Relaxed structures: V2Ni3

Films of V2Ni3 with (001) faces were cut to different thicknesses. Each has the bulk's composition, and bare surfaces. Indices refer to the conventional cell of the ordered crystal (Cmcm). On the hexagonal axes of the simpler crystal in which V and Ni aren't told apart, (001) is of the type {0001}. The in-plane lattice was held at the bulk's, and all atoms relaxed.

V2Ni3 (Cmcm), spin-polarized, relaxed in PBEsol:
{"group": "Cmcm", "cell": {"a": 12.639, "b": 4.38, "c": 4.084}, "sites": [["Ni", "4c", 0, 0.3279, 0.25], ["Ni", "8g", 0.2018, 0.3258, 0.25], ["V", "8g", 0.1045, 0.1938, 0.75]]}

The (001) surface of V2Ni3 (Cmcm), 4.1 Å film, spin-polarized, relaxed in PBEsol:
10
Lattice="4.3795 0 0 -2.1898 6.3195 0 0 0 15.0422" pbc="T T F"
Ni 1.42 2.518 6.532
Ni -0.769 3.801 6.532
Ni 1.4 0 6.555
V 3.56 1.353 6.617
V 1.371 4.966 6.617
V 0.819 1.353 8.425
V -1.371 4.966 8.425
Ni 2.98 0 8.487
Ni 2.959 2.518 8.51
Ni 0.769 3.801 8.51

The (001) surface of V2Ni3 (Cmcm), 6.1 Å film, spin-polarized, relaxed in PBEsol:
15
Lattice="4.3795 0 0 -2.1898 6.3195 0 0 0 17.0844" pbc="T T F"
V 3.551 1.348 6.549
Ni 1.398 2.523 6.545
Ni -0.792 3.797 6.545
V 1.361 4.971 6.549
Ni 1.373 0 6.588
Ni 2.993 0 8.542
V 0.872 1.347 8.542
Ni 2.985 2.52 8.542
Ni 0.795 3.8 8.542
V -1.318 4.973 8.542
Ni 1.373 0 10.497
V 3.551 1.348 10.536
Ni 1.398 2.523 10.539
Ni -0.792 3.797 10.539
V 1.361 4.971 10.536

The (001) surface of V2Ni3 (Cmcm), 8.2 Å film, spin-polarized, relaxed in PBEsol:
20
Lattice="4.3795 0 0 -2.1898 6.3195 0 0 0 19.1265" pbc="T T F"
Ni 1.419 0 6.556
V 3.587 1.344 6.605
Ni 1.431 2.523 6.557
Ni -0.758 3.796 6.557
V 1.397 4.976 6.605
V 0.842 1.33 8.522
V -1.347 4.99 8.522
Ni 2.96 0 8.558
Ni 2.954 2.544 8.555
Ni 0.764 3.775 8.555
Ni 1.419 0 10.569
V 3.537 1.33 10.604
Ni 1.426 2.544 10.572
Ni -0.764 3.775 10.572
V 1.347 4.99 10.604
V 0.792 1.344 12.522
V -1.397 4.976 12.522
Ni 2.961 0 12.57
Ni 2.948 2.523 12.57
Ni 0.758 3.796 12.57
